Relaxed structures: Y4ScSe4

Films of Y4ScSe4 with (110) faces were cut to different thicknesses. Each has the bulk's composition, and bare surfaces. Indices refer to the conventional cell of the ordered crystal (I4/m). The in-plane lattice was held at the bulk's, and all atoms relaxed.

The (110) surface of Y4ScSe4 (I4/m), 6.2 Å film, relaxed in r2SCAN:
9
Lattice="6.8662 -0.005 0 -2.3756 5.1991 0 0 0 17.8189" pbc="T T F"
Se 4.788 2.188 6.414
Y 3.668 4.818 7.203
Se 1.147 3.666 7.38
Y 2.544 1.163 7.759
Sc -1.188 2.6 8.909
Y 1.946 4.032 10.06
Se 3.343 1.528 10.439
Y 0.822 0.376 10.616
Se -0.298 3.006 11.405

The (110) surface of Y4ScSe4 (I4/m), 6.2 Å film, relaxed in PBEsol:
9
Lattice="6.7873 -0.0036 0 -2.3473 5.1372 0 0 0 17.8189" pbc="T T F"
Se 4.662 2.13 6.425
Y 3.502 4.705 7.09
Se 1.024 3.573 7.441
Y 2.45 1.119 7.787
Sc -1.174 2.569 8.909
Y 1.99 4.014 10.032
Se 3.416 1.561 10.378
Y 0.938 0.429 10.729
Se -0.222 3.003 11.394

The (110) surface of Y4ScSe4 (I4/m), 12.3 Å film, relaxed in r2SCAN:
18
Lattice="6.8662 -0.005 0 -2.3756 5.1991 0 0 0 23.9938" pbc="T T F"
Se 4.744 2.168 6.365
Y 3.644 4.807 7.006
Se 1.161 3.673 7.474
Y 2.509 1.146 7.757
Sc -1.053 2.661 8.814
Y 2.238 4.165 10.124
Se 3.597 1.644 10.242
Y 1.113 0.509 11.097
Se -0.099 3.097 11.319
Se 3.402 4.697 12.675
Y 4.565 2.086 12.897
Se 2.081 0.951 13.752
Y 1.065 3.629 13.87
Sc 4.356 5.133 15.18
Y 3.169 1.448 16.237
Se 2.142 4.121 16.519
Y -0.342 2.986 16.988
Se 0.934 0.427 17.628

The (110) surface of Y4ScSe4 (I4/m), 12.3 Å film, relaxed in PBEsol:
18
Lattice="6.7873 -0.0036 0 -2.3473 5.1372 0 0 0 23.9938" pbc="T T F"
Se 4.666 2.132 6.422
Y 3.539 4.722 7.017
Se 1.088 3.602 7.509
Y 2.452 1.12 7.801
Sc -1.062 2.62 8.862
Y 2.193 4.107 10.134
Se 3.555 1.624 10.238
Y 1.12 0.512 11.163
Se -0.098 3.06 11.331
Se 3.364 4.642 12.662
Y 4.493 2.053 12.83
Se 2.058 0.941 13.756
Y 1.073 3.595 13.859
Sc 4.328 5.082 15.132
Y 3.162 1.445 16.192
Se 2.179 4.1 16.484
Y -0.273 2.98 16.977
Se 0.948 0.433 17.572

The (110) surface of Y4ScSe4 (I4/m), 18.5 Å film, relaxed in r2SCAN:
27
Lattice="6.8662 -0.005 0 -2.3756 5.1991 0 0 0 30.1686" pbc="T T F"
Se 4.829 2.206 6.36
Y 3.74 4.851 7.069
Se 1.232 3.705 7.452
Y 2.57 1.174 7.686
Sc -1.019 2.677 8.827
Y 2.309 4.197 10.114
Se 3.592 1.641 10.169
Y 1.114 0.509 11.021
Se -0.014 3.136 11.303
Y 4.594 2.099 12.729
Se 3.433 4.711 12.666
Se 2.166 0.99 13.759
Y 1.091 3.641 13.884
Sc 0 0 15.084
Y 3.399 1.553 16.284
Se 2.324 4.204 16.409
Y -0.103 3.095 17.439
Se 1.057 0.483 17.503
Se 4.505 2.058 18.866
Y 3.377 4.685 19.147
Se 0.899 3.553 20
Y 2.181 0.997 20.054
Sc 5.509 2.517 21.342
Y 1.921 4.02 22.483
Se 3.258 1.489 22.717
Y 0.751 0.343 23.1
Se -0.338 2.988 23.808

The (110) surface of Y4ScSe4 (I4/m), 18.5 Å film, relaxed in PBEsol:
27
Lattice="6.7873 -0.0036 0 -2.3473 5.1372 0 0 0 30.1686" pbc="T T F"
Se 4.699 2.147 6.436
Y 3.564 4.733 7.035
Se 1.112 3.613 7.517
Y 2.466 1.127 7.785
Sc -1.044 2.628 8.887
Y 2.248 4.132 10.144
Se 3.556 1.625 10.204
Y 1.149 0.525 11.194
Se -0.031 3.091 11.331
Y 4.53 2.07 12.731
Se 3.387 4.652 12.68
Se 2.151 0.983 13.81
Y 1.087 3.601 13.872
Sc 0 0 15.084
Y 3.353 1.532 16.296
Se 2.289 4.151 16.359
Y -0.09 3.064 17.437
Se 1.053 0.481 17.489
Se 4.47 2.043 18.837
Y 3.291 4.609 18.974
Y 2.192 1.002 20.025
Se 0.883 3.509 19.965
Sc 5.484 2.506 21.282
Y 1.974 4.007 22.384
Se 3.328 1.521 22.652
Y 0.876 0.4 23.134
Se -0.259 2.987 23.732
